Relaxed structures: GeSi3

The amount of Ga in strained GeSi3 was varied, by putting it in place of one Si atom (next to 4 Si) in cells of 64, 32 and 16 atoms. In each cell the atoms and the lattice normal to the strained plane relaxed.

GeSi3 (R3m), under +1% of biaxial strain in the (0001) plane ({111} on the underlying cubic axes), relaxed in PBEsol:
{"group": "R3m", "cell": {"a": 3.927, "c": 18.896}, "sites": [["Ge", "3a", 0, 0, 0.1246], ["Si", "3a", 0, 0, 0.2518], ["Si", "3a", 0, 0, 0.6246], ["Si", "3a", 0, 0, 0.749]]}

Ga substituting for Si (next to 4 Si) in GeSi3 (R3m), under +1% of biaxial strain in the (0001) plane ({111} on the underlying cubic axes), 2.08% Ga, relaxed in PBEsol (doubtful):
{"group": "R3m", "cell": {"a": 15.709, "c": 18.911}, "sites": [["Ga", "3a", 0, 0, 0.3736], ["Ge", "3a", 0, 0, 0.8746], ["Ge", "9b", 0.083, 0.166, 0.5418], ["Ge", "9b", 0.1667, 0.3334, 0.208], ["Ge", "9b", 0.1677, 0.0838, 0.2083], ["Ge", "18c", 0, 0.2502, 0.8746], ["Si", "3a", 0, 0, 0.0021], ["Si", "3a", 0, 0, 0.4995], ["Si", "9b", 0.0002, 0.5001, 0.4985], ["Si", "9b", 0.0006, 0.5003, 0.0019], ["Si", "9b", 0.0831, 0.1663, 0.1661], ["Si", "9b", 0.0834, 0.1667, 0.0415], ["Si", "9b", 0.0835, 0.167, 0.6687], ["Si", "9b", 0.1667, 0.3334, 0.7078], ["Si", "9b", 0.1669, 0.0835, 0.8323], ["Si", "9b", 0.1669, 0.0835, 0.7078], ["Si", "9b", 0.1684, 0.0842, 0.3352], ["Si", "18c", 0, 0.2497, 0.4987], ["Si", "18c", 0.0833, 0.4158, 0.0408], ["Si", "18c", 0.0838, 0.4165, 0.6686]]}

Ga substituting for Si (next to 4 Si) in GeSi3 (R3m), under +1% of biaxial strain in the (0001) plane ({111} on the underlying cubic axes), 4.17% Ga, relaxed in PBEsol (doubtful):
{"group": "R3m", "cell": {"a": 7.854, "c": 37.939}, "sites": [["Ga", "3a", 0, 0, 0.3124], ["Ge", "3a", 0, 0, 0.0623], ["Ge", "3a", 0, 0, 0.5625], ["Ge", "9b", 0.0008, 0.5004, 0.0627], ["Ge", "9b", 0.0024, 0.5012, 0.5626], ["Si", "3a", 0, 0, 0.1258], ["Si", "3a", 0, 0, 0.3747], ["Si", "3a", 0, 0, 0.626], ["Si", "3a", 0, 0, 0.8123], ["Si", "3a", 0, 0, 0.8736], ["Si", "9b", 0.0005, 0.5003, 0.8745], ["Si", "9b", 0.0005, 0.5003, 0.3742], ["Si", "9b", 0.0019, 0.501, 0.6256], ["Si", "9b", 0.1667, 0.3334, 0.1458], ["Si", "9b", 0.1671, 0.3342, 0.4593], ["Si", "9b", 0.1677, 0.3354, 0.6454]]}

Ga substituting for Si (next to 4 Si) in GeSi3 (R3m), under +1% of biaxial strain in the (0001) plane ({111} on the underlying cubic axes), 8.33% Ga, relaxed in PBEsol (doubtful):
{"group": "R3m", "cell": {"a": 7.854, "c": 18.965}, "sites": [["Ga", "3a", 0, 0, 0.8768], ["Ge", "3a", 0, 0, 0.3751], ["Ge", "9b", 0.0023, 0.5011, 0.3746], ["Si", "3a", 0, 0, 0.2479], ["Si", "3a", 0, 0, 0.7516], ["Si", "9b", 0.0005, 0.5003, 0.7512], ["Si", "9b", 0.002, 0.501, 0.248], ["Si", "9b", 0.1676, 0.3353, 0.2091]]}
